Relaxed structures: La2HfO5

One point defect at a time was put into La2HfO5: Hf vacancy; La-on-Hf antisite; H interstitial. The perfect cell has 48 atoms. Its lattice was held, and the atoms relaxed.

La2HfO5 (Cmcm), relaxed in r2SCAN+D3(BJ):
{"group": "Cmcm", "cell": {"a": 4.181, "b": 12.012, "c": 11.11}, "sites": [["Hf", "4c", 0, 0.1688, 0.75], ["La", "8f", 0, 0.1384, 0.0721], ["O", "4c", 0, 0.2841, 0.25], ["O", "8f", 0, 0.0503, 0.6204], ["O", "8f", 0, 0.2806, 0.5965]]}

A neutral Hf vacancy in La2HfO5 (Cmcm), 48-atom cell, spin-polarized, relaxed in PBEsol:
{"group": "Amm2", "cell": {"a": 11.06, "b": 12.522, "c": 11.952}, "sites": [["Hf", "2a", 0, 0, 0.1619], ["Hf", "4d", 0, 0.1696, 0.6608], ["Hf", "4e", 0.5, 0.1589, 0.0035], ["La", "4c", 0.1757, 0, 0.4754], ["La", "4c", 0.3175, 0, 0.1961], ["La", "8f", 0.1773, 0.166, 0.9698], ["La", "8f", 0.3238, 0.1656, 0.6914], ["O", "2a", 0, 0, 0.6153], ["O", "2b", 0.5, 0, 0.0595], ["O", "4c", 0.1287, 0, 0.2824], ["O", "4c", 0.1524, 0, 0.0516], ["O", "4c", 0.3171, 0, 0.6196], ["O", "4c", 0.3618, 0, 0.3752], ["O", "4d", 0, 0.1655, 0.1137], ["O", "4e", 0.5, 0.1967, 0.5806], ["O", "8f", 0.1291, 0.171, 0.7811], ["O", "8f", 0.1523, 0.1691, 0.5505], ["O", "8f", 0.3356, 0.1611, 0.1098], ["O", "8f", 0.3704, 0.1621, 0.8831]]}

A neutral Hf vacancy in La2HfO5 (Cmcm), 48-atom cell, spin-polarized, relaxed in r2SCAN+D3(BJ):
{"group": "Amm2", "cell": {"a": 11.11, "b": 12.544, "c": 12.012}, "sites": [["Hf", "2a", 0, 0, 0.1652], ["Hf", "4d", 0, 0.1692, 0.6652], ["Hf", "4e", 0.5, 0.1556, 0.9968], ["La", "4c", 0.1733, 0, 0.4764], ["La", "4c", 0.3182, 0, 0.1954], ["La", "8f", 0.1773, 0.1664, 0.971], ["La", "8f", 0.3202, 0.1637, 0.6922], ["O", "2a", 0, 0, 0.621], ["O", "2b", 0.5, 0, 0.0497], ["O", "4c", 0.1303, 0, 0.2826], ["O", "4c", 0.1546, 0, 0.0533], ["O", "4c", 0.3209, 0, 0.6159], ["O", "4c", 0.3656, 0, 0.3779], ["O", "4d", 0, 0.1647, 0.1173], ["O", "4e", 0.5, 0.1864, 0.5636], ["O", "8f", 0.1291, 0.1705, 0.7837], ["O", "8f", 0.1504, 0.1691, 0.5522], ["O", "8f", 0.3467, 0.1642, 0.1123], ["O", "8f", 0.3698, 0.1592, 0.8818]]}

A neutral La-on-Hf antisite in La2HfO5 (Cmcm), 48-atom cell, relaxed in r2SCAN:
{"group": "Amm2", "cell": {"a": 11.141, "b": 12.583, "c": 12.028}, "sites": [["Hf", "2a", 0, 0, 0.1595], ["Hf", "4d", 0, 0.1684, 0.6641], ["Hf", "4e", 0.5, 0.1637, 0.0057], ["La", "2b", 0.5, 0, 0.4985], ["La", "4c", 0.1693, 0, 0.4715], ["La", "4c", 0.315, 0, 0.191], ["La", "8f", 0.1769, 0.168, 0.971], ["La", "8f", 0.3201, 0.1686, 0.6962], ["O", "2a", 0, 0, 0.6216], ["O", "2b", 0.5, 0, 0.0538], ["O", "4c", 0.1247, 0, 0.2797], ["O", "4c", 0.1508, 0, 0.0474], ["O", "4c", 0.3247, 0, 0.6201], ["O", "4c", 0.3501, 0, 0.3732], ["O", "4d", 0, 0.1665, 0.1147], ["O", "4e", 0.5, 0.1812, 0.5687], ["O", "8f", 0.1284, 0.1719, 0.7832], ["O", "8f", 0.1503, 0.1671, 0.5521], ["O", "8f", 0.34, 0.1648, 0.111], ["O", "8f", 0.3717, 0.168, 0.885]]}

A neutral La-on-Hf antisite in La2HfO5 (Cmcm), 48-atom cell, relaxed in PBEsol:
{"group": "Amm2", "cell": {"a": 11.06, "b": 12.522, "c": 11.952}, "sites": [["Hf", "2a", 0, 0, 0.1591], ["Hf", "4d", 0, 0.1683, 0.6634], ["Hf", "4e", 0.5, 0.1639, 0.0062], ["La", "2b", 0.5, 0, 0.499], ["La", "4c", 0.1696, 0, 0.4717], ["La", "4c", 0.315, 0, 0.191], ["La", "8f", 0.1773, 0.168, 0.9713], ["La", "8f", 0.3197, 0.1685, 0.6959], ["O", "2a", 0, 0, 0.6198], ["O", "2b", 0.5, 0, 0.0557], ["O", "4c", 0.1253, 0, 0.2801], ["O", "4c", 0.1525, 0, 0.048], ["O", "4c", 0.3244, 0, 0.6189], ["O", "4c", 0.3503, 0, 0.3733], ["O", "4d", 0, 0.1665, 0.1131], ["O", "4e", 0.5, 0.1807, 0.57], ["O", "8f", 0.1289, 0.1718, 0.7836], ["O", "8f", 0.152, 0.1671, 0.5525], ["O", "8f", 0.3389, 0.165, 0.111], ["O", "8f", 0.3711, 0.1678, 0.8846]]}

A neutral La-on-Hf antisite in La2HfO5 (Cmcm), 48-atom cell, relaxed in r2SCAN+D3(BJ):
{"group": "Amm2", "cell": {"a": 11.11, "b": 12.544, "c": 12.012}, "sites": [["Hf", "2a", 0, 0, 0.1596], ["Hf", "4d", 0, 0.1683, 0.6642], ["Hf", "4e", 0.5, 0.1638, 0.0055], ["La", "2b", 0.5, 0, 0.4985], ["La", "4c", 0.169, 0, 0.4713], ["La", "4c", 0.3152, 0, 0.191], ["La", "8f", 0.1767, 0.1681, 0.9708], ["La", "8f", 0.3203, 0.1686, 0.6964], ["O", "2a", 0, 0, 0.622], ["O", "2b", 0.5, 0, 0.0537], ["O", "4c", 0.1248, 0, 0.2798], ["O", "4c", 0.151, 0, 0.0475], ["O", "4c", 0.3245, 0, 0.62], ["O", "4c", 0.3502, 0, 0.3732], ["O", "4d", 0, 0.1665, 0.1148], ["O", "4e", 0.5, 0.181, 0.5687], ["O", "8f", 0.1285, 0.1722, 0.7834], ["O", "8f", 0.1504, 0.1671, 0.5522], ["O", "8f", 0.34, 0.1648, 0.1109], ["O", "8f", 0.3716, 0.1681, 0.8848]]}

A neutral H interstitial in La2HfO5 (Cmcm), 48-atom cell, spin-polarized, relaxed in r2SCAN:
49
Lattice="6.2916 -6.0139 0 -6.2916 -6.0139 0 0 0 -11.1413" pbc="T T T"
La 0.031 -10.377 -10.336
La -2.03 -4.35 -10.326
La 2.157 -4.349 -10.332
O -2.051 -9.373 -10.094
O 0.067 -3.381 -10.061
O 2.142 -9.377 -10.011
O -2.077 -6.621 -9.801
O 2.162 -6.621 -9.759
O 0.032 -0.619 -9.809
O 0.019 -8.7 -8.394
Hf -2.038 -8.059 -8.368
Hf 2.143 -8.077 -8.379
O -2.04 -2.626 -8.361
O 2.163 -2.618 -8.358
Hf 0.08 -2.026 -8.35
H 0.255 -6.679 -7.04
O 1.227 -6.614 -6.958
O -1.81 -6.598 -6.946
O 0.297 -0.603 -6.924
O -2.064 -9.318 -6.611
O 2.144 -9.303 -6.62
O 0.047 -3.359 -6.638
La 0.018 -10.368 -6.375
La -2.048 -4.319 -6.363
La 2.154 -4.338 -6.351
La -2.047 -7.673 -4.769
La 0.043 -1.645 -4.784
La 2.144 -7.689 -4.722
O 0.041 -8.647 -4.481
O -2.042 -2.65 -4.472
O 2.14 -2.649 -4.498
O 0.071 -11.407 -4.23
O -2.093 -5.403 -4.227
O 2.139 -5.41 -4.236
Hf 0.041 -9.992 -2.783
O -2.05 -9.432 -2.785
O 2.144 -9.39 -2.78
Hf -2.043 -3.981 -2.78
Hf 2.139 -3.986 -2.784
O 0.046 -3.428 -2.776
O 0.052 -11.426 -1.347
O -2.042 -5.405 -1.331
O 2.148 -5.421 -1.342
O 0.051 -8.654 -1.064
O -2.055 -2.642 -1.059
O 2.145 -2.646 -1.082
La -2.053 -7.679 -0.809
La 2.144 -7.683 -0.79
La 0.049 -1.673 -0.806

A neutral H interstitial in La2HfO5 (Cmcm), 48-atom cell, spin-polarized, relaxed in PBEsol:
49
Lattice="6.261 -5.9759 0 -6.261 -5.9759 0 0 0 -11.0601" pbc="T T T"
La 0.031 -10.31 -10.264
La -2.022 -4.317 -10.257
La 2.149 -4.319 -10.256
O -2.038 -9.304 -10.034
O 2.131 -9.316 -9.958
O 0.067 -3.356 -10.001
O -2.082 -6.57 -9.727
O 2.139 -6.577 -9.701
O 0.036 -0.612 -9.745
O 0.022 -8.665 -8.331
Hf -2.021 -8.015 -8.305
Hf 2.126 -8.027 -8.32
O -2.033 -2.626 -8.298
O 2.151 -2.612 -8.29
Hf 0.073 -2.016 -8.29
H 0.234 -6.628 -6.962
O -1.733 -6.557 -6.886
O 1.229 -6.573 -6.899
O 0.277 -0.594 -6.864
O 2.134 -9.247 -6.559
O 0.045 -3.333 -6.573
O -2.057 -9.259 -6.545
La 0.02 -10.299 -6.326
La -2.037 -4.292 -6.316
La 2.136 -4.305 -6.308
La -2.034 -7.629 -4.734
La 2.129 -7.647 -4.691
La 0.043 -1.638 -4.748
O 0.042 -8.597 -4.464
O -2.035 -2.635 -4.463
O 2.129 -2.636 -4.483
O 0.057 -11.34 -4.205
O -2.093 -5.372 -4.206
O 2.154 -5.382 -4.217
Hf 0.039 -9.924 -2.761
O -2.04 -9.348 -2.764
O 2.132 -9.313 -2.763
Hf -2.034 -3.951 -2.762
Hf 2.133 -3.956 -2.766
O 0.047 -3.39 -2.761
O 0.05 -11.361 -1.333
O -2.027 -5.375 -1.32
O 2.14 -5.389 -1.328
O 2.135 -2.634 -1.06
O 0.049 -8.604 -1.042
O -2.045 -2.63 -1.041
La -2.044 -7.632 -0.795
La 2.132 -7.636 -0.782
La 0.05 -1.668 -0.796

A neutral H interstitial in La2HfO5 (Cmcm), 48-atom cell, spin-polarized, relaxed in r2SCAN+D3(BJ):
49
Lattice="6.272 -6.006 0 -6.272 -6.006 0 0 0 -11.1104" pbc="T T T"
La 0.033 -10.365 -10.305
La -2.025 -4.345 -10.295
La 2.151 -4.344 -10.302
O -2.043 -9.359 -10.068
O 2.137 -9.361 -9.983
O 0.066 -3.375 -10.033
O -2.078 -6.609 -9.774
O 0.031 -0.617 -9.781
O 2.156 -6.607 -9.73
O 0.021 -8.688 -8.372
Hf 2.134 -8.062 -8.353
Hf -2.031 -8.048 -8.345
O -2.035 -2.618 -8.336
O 2.157 -2.614 -8.334
Hf 0.079 -2.022 -8.326
H 0.242 -6.667 -7.015
O -1.791 -6.588 -6.927
O 1.216 -6.605 -6.937
O 0.307 -0.601 -6.904
O -2.057 -9.305 -6.592
O 2.136 -9.29 -6.6
O 0.046 -3.355 -6.619
La 0.019 -10.358 -6.36
La -2.042 -4.317 -6.348
La 2.148 -4.337 -6.338
La -2.04 -7.663 -4.754
La 0.042 -1.642 -4.769
La 2.138 -7.676 -4.708
O 0.042 -8.637 -4.47
O -2.036 -2.649 -4.462
O 2.133 -2.647 -4.488
O 0.069 -11.395 -4.219
O -2.091 -5.399 -4.217
O 2.134 -5.405 -4.226
Hf 0.042 -9.979 -2.776
O -2.043 -9.419 -2.777
O 2.138 -9.381 -2.772
Hf -2.038 -3.977 -2.772
Hf 2.133 -3.981 -2.778
O 0.046 -3.425 -2.769
O 0.052 -11.413 -1.343
O -2.033 -5.399 -1.327
O 2.144 -5.415 -1.338
O 0.052 -8.643 -1.06
O -2.049 -2.64 -1.056
O 2.138 -2.643 -1.078
La -2.046 -7.667 -0.809
La 2.138 -7.67 -0.788
La 0.048 -1.669 -0.806
